Relaxed structures: Ti2NbMoAl12

One point defect at a time was put into Ti2NbMoAl12: Al vacancy (site 3 of 6); Mo-on-Al antisite (site 6 of 6); Al-on-Ti antisite. The perfect cell has 32 atoms. Its lattice was held, and the atoms relaxed.

A neutral Al vacancy (site 3 of 6) in Ti2NbMoAl12 (Pmmm), 32-atom cell, relaxed in PBEsol (GPAW):
{"group": "Fmm2", "cell": {"a": 7.605, "b": 15.204, "c": 17.027}, "sites": [["Al", "4a", 0, 0, 0.3758], ["Al", "4a", 0, 0, 0.6252], ["Al", "4a", 0, 0, 0.8746], ["Al", "8b", 0.25, 0.25, 0.0017], ["Al", "8c", 0, 0.1186, 0.2472], ["Al", "8c", 0, 0.1243, 0.7474], ["Al", "8c", 0, 0.2476, 0.625], ["Al", "8c", 0, 0.2489, 0.3743], ["Al", "8d", 0.2435, 0, 0.0016], ["Al", "16e", 0.2348, 0.1166, 0.1256], ["Al", "16e", 0.2494, 0.1244, 0.875], ["Mo", "8d", 0.2417, 0, 0.7535], ["Nb", "8b", 0.25, 0.25, 0.2501], ["Ti", "8c", 0, 0.124, 0.5003], ["Ti", "8c", 0, 0.1272, 0.9979]]}

A neutral Mo-on-Al antisite (site 6 of 6) in Ti2NbMoAl12 (Pmmm), 32-atom cell, relaxed in PBEsol (GPAW):
{"group": "Fmm2", "cell": {"a": 7.605, "b": 15.204, "c": 17.027}, "sites": [["Al", "4a", 0, 0, 0.1266], ["Al", "4a", 0, 0, 0.3719], ["Al", "4a", 0, 0, 0.624], ["Al", "8b", 0.25, 0.25, 0.2514], ["Al", "8c", 0, 0.1259, 0.9947], ["Al", "8c", 0, 0.127, 0.5004], ["Al", "8c", 0, 0.2483, 0.3751], ["Al", "8c", 0, 0.25, 0.1261], ["Al", "8d", 0.2492, 0, 0.7523], ["Al", "16e", 0.2473, 0.125, 0.1256], ["Al", "16e", 0.2499, 0.1259, 0.3744], ["Mo", "4a", 0, 0, 0.8736], ["Mo", "8b", 0.25, 0.25, 0.0014], ["Nb", "8d", 0.2498, 0, 0.4977], ["Ti", "8c", 0, 0.1234, 0.7537], ["Ti", "8c", 0, 0.1266, 0.2491]]}

A neutral Al-on-Ti antisite in Ti2NbMoAl12 (Pmmm), 32-atom cell, relaxed in PBEsol (GPAW):
{"group": "Fmm2", "cell": {"a": 7.605, "b": 17.027, "c": 15.204}, "sites": [["Al", "4a", 0, 0, 0.124], ["Al", "8c", 0, 0.1241, 0.4987], ["Al", "8c", 0, 0.1245, 0.9985], ["Al", "8c", 0, 0.1245, 0.7516], ["Al", "8c", 0, 0.1251, 0.2515], ["Al", "8c", 0, 0.2483, 0.1233], ["Al", "8c", 0, 0.2494, 0.3769], ["Al", "8d", 0.2464, 0, 0.4988], ["Al", "8d", 0.2471, 0, 0.751], ["Al", "16e", 0.2434, 0.125, 0.6243], ["Al", "16e", 0.2498, 0.1244, 0.8756], ["Mo", "8b", 0.25, 0.25, 0.0008], ["Nb", "8b", 0.25, 0.25, 0.2495], ["Ti", "4a", 0, 0, 0.3736], ["Ti", "4a", 0, 0, 0.6243], ["Ti", "4a", 0, 0, 0.8774]]}
